Relaxed structures: In2PSb

In In2PSb, one P atom in 9 was replaced by Si, S or Ge. All runs used one cell of 36 atoms, in which the atoms and the lattice relaxed.

In2PSb (P3m1), relaxed in r2SCAN:
{"group": "P3m1", "cell": {"a": 4.391, "c": 7.259}, "sites": [["In", "1b", "1/3", "2/3", 0.5101], ["In", "1c", "2/3", "1/3", 0.9678], ["P", "1b", "1/3", "2/3", 0.8637], ["Sb", "1c", "2/3", "1/3", 0.3585]]}

In2PSb (P3m1), relaxed in HSE06:
{"group": "P3m1", "cell": {"a": 4.386, "c": 7.244}, "sites": [["In", "1b", "1/3", "2/3", 0.4901], ["In", "1c", "2/3", "1/3", 0.0323], ["P", "1b", "1/3", "2/3", 0.1363], ["Sb", "1c", "2/3", "1/3", 0.6413]]}

In2PSb (P3m1), relaxed in HSE12:
{"group": "P3m1", "cell": {"a": 4.375, "c": 7.227}, "sites": [["In", "1b", "1/3", "2/3", 0.5099], ["In", "1c", "2/3", "1/3", 0.9678], ["P", "1b", "1/3", "2/3", 0.8637], ["Sb", "1c", "2/3", "1/3", 0.3586]]}

Si substituting for P in In2PSb (P3m1), 1 in 9, relaxed in r2SCAN:
{"group": "R3m", "cell": {"a": 13.121, "c": 21.949}, "sites": [["In", "3a", 0, 0, 0.0516], ["In", "3a", 0, 0, 0.3846], ["In", "3a", 0, 0, 0.7179], ["In", "9b", 0.2194, 0.1097, 0.2336], ["In", "9b", 0.2215, 0.443, 0.234], ["In", "9b", 0.2219, 0.4439, 0.5666], ["In", "18c", 0.0011, 0.3335, 0.0505], ["P", "3a", 0, 0, 0.6011], ["P", "3a", 0, 0, 0.9343], ["P", "18c", 0.0002, 0.3323, 0.934], ["Sb", "9b", 0.2214, 0.4428, 0.7698], ["Sb", "9b", 0.2219, 0.4437, 0.4364], ["Sb", "9b", 0.2219, 0.1109, 0.4381], ["Si", "3a", 0, 0, 0.2682]]}

Si substituting for P in In2PSb (P3m1), 1 in 9, relaxed in PBEsol:
{"group": "R3m", "cell": {"a": 13.043, "c": 21.84}, "sites": [["In", "3a", 0, 0, 0.0516], ["In", "3a", 0, 0, 0.3845], ["In", "3a", 0, 0, 0.7177], ["In", "9b", 0.2199, 0.1099, 0.2337], ["In", "9b", 0.2215, 0.443, 0.2342], ["In", "9b", 0.222, 0.444, 0.5667], ["In", "18c", 0.0013, 0.3335, 0.0503], ["P", "3a", 0, 0, 0.6009], ["P", "3a", 0, 0, 0.9343], ["P", "18c", 0.0004, 0.3324, 0.9337], ["Sb", "9b", 0.2213, 0.4427, 0.7701], ["Sb", "9b", 0.2217, 0.1109, 0.4383], ["Sb", "9b", 0.2218, 0.4436, 0.4366], ["Si", "3a", 0, 0, 0.268]]}

Si substituting for P in In2PSb (P3m1), 1 in 9, relaxed in HSE06:
{"group": "R3m", "cell": {"a": 13.108, "c": 21.912}, "sites": [["In", "3a", 0, 0, 0.0516], ["In", "3a", 0, 0, 0.3847], ["In", "3a", 0, 0, 0.718], ["In", "9b", 0.2197, 0.1098, 0.2335], ["In", "9b", 0.2216, 0.4431, 0.234], ["In", "9b", 0.2219, 0.4438, 0.5667], ["In", "18c", 0.0011, 0.3335, 0.0505], ["P", "3a", 0, 0, 0.6011], ["P", "3a", 0, 0, 0.9343], ["P", "18c", 0.0001, 0.3323, 0.9339], ["Sb", "9b", 0.2214, 0.4428, 0.7697], ["Sb", "9b", 0.2218, 0.4437, 0.4364], ["Sb", "9b", 0.222, 0.111, 0.438], ["Si", "3a", 0, 0, 0.2682]]}

Si substituting for P in In2PSb (P3m1), 1 in 9, relaxed in HSE12:
{"group": "R3m", "cell": {"a": 13.076, "c": 21.861}, "sites": [["In", "3a", 0, 0, 0.0516], ["In", "3a", 0, 0, 0.3847], ["In", "3a", 0, 0, 0.7181], ["In", "9b", 0.2197, 0.1099, 0.2334], ["In", "9b", 0.2216, 0.4432, 0.2341], ["In", "9b", 0.2219, 0.4438, 0.5667], ["In", "18c", 0.0012, 0.3335, 0.0505], ["P", "3a", 0, 0, 0.6012], ["P", "3a", 0, 0, 0.9342], ["P", "18c", 0, 0.3323, 0.9339], ["Sb", "9b", 0.2214, 0.4428, 0.7697], ["Sb", "9b", 0.2218, 0.4437, 0.4365], ["Sb", "9b", 0.222, 0.111, 0.4381], ["Si", "3a", 0, 0, 0.2681]]}

S substituting for P in In2PSb (P3m1), 1 in 9, relaxed in r2SCAN:
{"group": "R3m", "cell": {"a": 13.276, "c": 21.653}, "sites": [["In", "3a", 0, 0, 0.0523], ["In", "3a", 0, 0, 0.3881], ["In", "3a", 0, 0, 0.7184], ["In", "9b", 0.2179, 0.4358, 0.9006], ["In", "9b", 0.2209, 0.1105, 0.5659], ["In", "9b", 0.2219, 0.1109, 0.9008], ["In", "18c", 0.0005, 0.3319, 0.7192], ["P", "3a", 0, 0, 0.5998], ["P", "3a", 0, 0, 0.9341], ["P", "18c", 0.0005, 0.3318, 0.6006], ["S", "3a", 0, 0, 0.2674], ["Sb", "9b", 0.2211, 0.1106, 0.7695], ["Sb", "9b", 0.2213, 0.4425, 0.1008], ["Sb", "9b", 0.2214, 0.1107, 0.1028]]}

S substituting for P in In2PSb (P3m1), 1 in 9, relaxed in PBEsol:
{"group": "R3m", "cell": {"a": 13.201, "c": 21.518}, "sites": [["In", "3a", 0, 0, 0.0522], ["In", "3a", 0, 0, 0.3878], ["In", "3a", 0, 0, 0.7182], ["In", "9b", 0.2181, 0.4362, 0.901], ["In", "9b", 0.2209, 0.1104, 0.5659], ["In", "9b", 0.2219, 0.1109, 0.9011], ["In", "18c", 0.0006, 0.3317, 0.7191], ["P", "3a", 0, 0, 0.5995], ["P", "3a", 0, 0, 0.9338], ["P", "18c", 0.0005, 0.3317, 0.6004], ["S", "3a", 0, 0, 0.2671], ["Sb", "9b", 0.2209, 0.1105, 0.7697], ["Sb", "9b", 0.2211, 0.4423, 0.1008], ["Sb", "9b", 0.2213, 0.1107, 0.1031]]}

S substituting for P in In2PSb (P3m1), 1 in 9, relaxed in HSE06:
{"group": "R3m", "cell": {"a": 13.265, "c": 21.611}, "sites": [["In", "3a", 0, 0, 0.0524], ["In", "3a", 0, 0, 0.388], ["In", "3a", 0, 0, 0.7185], ["In", "9b", 0.2178, 0.4357, 0.9005], ["In", "9b", 0.221, 0.1105, 0.566], ["In", "9b", 0.2218, 0.1109, 0.9009], ["In", "18c", 0.0004, 0.3319, 0.7192], ["P", "3a", 0, 0, 0.5998], ["P", "3a", 0, 0, 0.934], ["P", "18c", 0.0004, 0.3318, 0.6006], ["S", "3a", 0, 0, 0.2674], ["Sb", "9b", 0.2211, 0.1106, 0.7694], ["Sb", "9b", 0.2213, 0.4426, 0.1008], ["Sb", "9b", 0.2215, 0.1107, 0.1027]]}

S substituting for P in In2PSb (P3m1), 1 in 9, relaxed in HSE12:
{"group": "R3m", "cell": {"a": 13.232, "c": 21.56}, "sites": [["In", "3a", 0, 0, 0.0524], ["In", "3a", 0, 0, 0.388], ["In", "3a", 0, 0, 0.7185], ["In", "9b", 0.2179, 0.4358, 0.9005], ["In", "9b", 0.221, 0.1105, 0.566], ["In", "9b", 0.2219, 0.1109, 0.9008], ["In", "18c", 0.0004, 0.3319, 0.7192], ["P", "3a", 0, 0, 0.5998], ["P", "3a", 0, 0, 0.9341], ["P", "18c", 0.0004, 0.3318, 0.6006], ["S", "3a", 0, 0, 0.2674], ["Sb", "9b", 0.2211, 0.1106, 0.7694], ["Sb", "9b", 0.2213, 0.4427, 0.1008], ["Sb", "9b", 0.2215, 0.1107, 0.1027]]}

Ge substituting for P in In2PSb (P3m1), 1 in 9, relaxed in r2SCAN:
{"group": "R3m", "cell": {"a": 13.137, "c": 21.96}, "sites": [["Ge", "3a", 0, 0, 0.2681], ["In", "3a", 0, 0, 0.0517], ["In", "3a", 0, 0, 0.386], ["In", "3a", 0, 0, 0.7178], ["In", "9b", 0.2215, 0.4429, 0.234], ["In", "9b", 0.2217, 0.1108, 0.2332], ["In", "9b", 0.2219, 0.4439, 0.5667], ["In", "18c", 0.001, 0.3336, 0.0505], ["P", "3a", 0, 0, 0.601], ["P", "3a", 0, 0, 0.9343], ["P", "18c", 0.0014, 0.3345, 0.6007], ["Sb", "9b", 0.2213, 0.4426, 0.7696], ["Sb", "9b", 0.2219, 0.4438, 0.4364], ["Sb", "9b", 0.222, 0.4441, 0.1048]]}

Ge substituting for P in In2PSb (P3m1), 1 in 9, relaxed in PBEsol:
{"group": "R3m", "cell": {"a": 13.057, "c": 21.853}, "sites": [["Ge", "3a", 0, 0, 0.2678], ["In", "3a", 0, 0, 0.0517], ["In", "3a", 0, 0, 0.3858], ["In", "3a", 0, 0, 0.7177], ["In", "9b", 0.2215, 0.4429, 0.2342], ["In", "9b", 0.222, 0.444, 0.5669], ["In", "9b", 0.2222, 0.4444, 0.8998], ["In", "18c", 0.0012, 0.3337, 0.0503], ["P", "3a", 0, 0, 0.6008], ["P", "3a", 0, 0, 0.9343], ["P", "18c", 0.0013, 0.3345, 0.6005], ["Sb", "9b", 0.2212, 0.4424, 0.7697], ["Sb", "9b", 0.2219, 0.4438, 0.4366], ["Sb", "9b", 0.2221, 0.4442, 0.1051]]}

Ge substituting for P in In2PSb (P3m1), 1 in 9, relaxed in HSE06:
{"group": "R3m", "cell": {"a": 13.123, "c": 21.926}, "sites": [["Ge", "3a", 0, 0, 0.2681], ["In", "3a", 0, 0, 0.0518], ["In", "3a", 0, 0, 0.3862], ["In", "3a", 0, 0, 0.7179], ["In", "9b", 0.2215, 0.443, 0.234], ["In", "9b", 0.2219, 0.4439, 0.5668], ["In", "9b", 0.222, 0.111, 0.2331], ["In", "18c", 0.001, 0.3336, 0.0505], ["P", "3a", 0, 0, 0.601], ["P", "3a", 0, 0, 0.9344], ["P", "18c", 0.0014, 0.3344, 0.6006], ["Sb", "9b", 0.2213, 0.4425, 0.7695], ["Sb", "9b", 0.2219, 0.4439, 0.4364], ["Sb", "9b", 0.222, 0.4439, 0.1048]]}

Ge substituting for P in In2PSb (P3m1), 1 in 9, relaxed in HSE12:
{"group": "R3m", "cell": {"a": 13.09, "c": 21.874}, "sites": [["Ge", "3a", 0, 0, 0.2681], ["In", "3a", 0, 0, 0.0518], ["In", "3a", 0, 0, 0.3862], ["In", "3a", 0, 0, 0.7179], ["In", "9b", 0.2215, 0.443, 0.234], ["In", "9b", 0.222, 0.4439, 0.5667], ["In", "9b", 0.222, 0.111, 0.2331], ["In", "18c", 0.0011, 0.3337, 0.0505], ["P", "3a", 0, 0, 0.601], ["P", "3a", 0, 0, 0.9344], ["P", "18c", 0.0014, 0.3344, 0.6006], ["Sb", "9b", 0.2213, 0.4425, 0.7695], ["Sb", "9b", 0.2219, 0.4439, 0.4364], ["Sb", "9b", 0.2219, 0.4439, 0.1049]]}
